Relaxed structures: Cs2PbSnI6

In Cs2PbSnI6, every Cs atom was replaced by K, Rb or Tl. Each began in the structure of Cs2PbSnI6, and the atoms and the lattice relaxed within its symmetry.

Tl2PbSnI6 (P4/mmm), held on the lattice of Cs2PbSnI6, relaxed in PBE (VASP):
{"group": "P4/mmm", "cell": {"a": 6.358, "c": 12.712}, "sites": [["I", "2e", 0, 0.5, 0.5], ["I", "2f", 0, 0.5, 0], ["I", "2g", 0, 0, 0.2554], ["Pb", "1a", 0, 0, 0], ["Sn", "1b", 0, 0, 0.5], ["Tl", "2h", 0.5, 0.5, 0.2768]]}
